Relaxed structures: LiInO2

The crystal structure of LiInO2 was changed from P4/mmm to P4mm, P63/mmc or R-3m. The composition was held, and the atoms and the lattice relaxed within each structure's symmetry.

LiInO2 (P4/mmm), started as P4/mmm, unstable to distortion according to a learned potential, relaxed in r2SCAN (VASP):
{"group": "P4/mmm", "cell": {"a": 3.754, "c": 2.893}, "sites": [["In", "1a", 0, 0, 0], ["Li", "1d", 0.5, 0.5, 0.5], ["O", "2e", 0, 0.5, 0.5]]}

LiInO2 (P4/mmm), started as P4/mmm, unstable to distortion according to a learned potential, relaxed in PBEsol (VASP):
{"group": "P4/mmm", "cell": {"a": 3.758, "c": 2.891}, "sites": [["In", "1a", 0, 0, 0], ["Li", "1d", 0.5, 0.5, 0.5], ["O", "2e", 0, 0.5, 0.5]]}

LiInO2 (P63/mmc), unstable to distortion according to a learned potential, relaxed in r2SCAN (VASP):
{"group": "P6_3/mmc", "cell": {"a": 3.293, "c": 11.525}, "sites": [["In", "2a", 0, 0, 0], ["Li", "2c", "1/3", "2/3", 0.25], ["O", "4f", "1/3", "2/3", 0.0962]]}

LiInO2 (R-3m), unstable to distortion according to a learned potential, relaxed in r2SCAN (VASP):
{"group": "R-3m", "cell": {"a": 3.292, "c": 17.289}, "sites": [["In", "3b", 0, 0, 0.5], ["Li", "3a", 0, 0, 0], ["O", "6c", 0, 0, 0.1025]]}
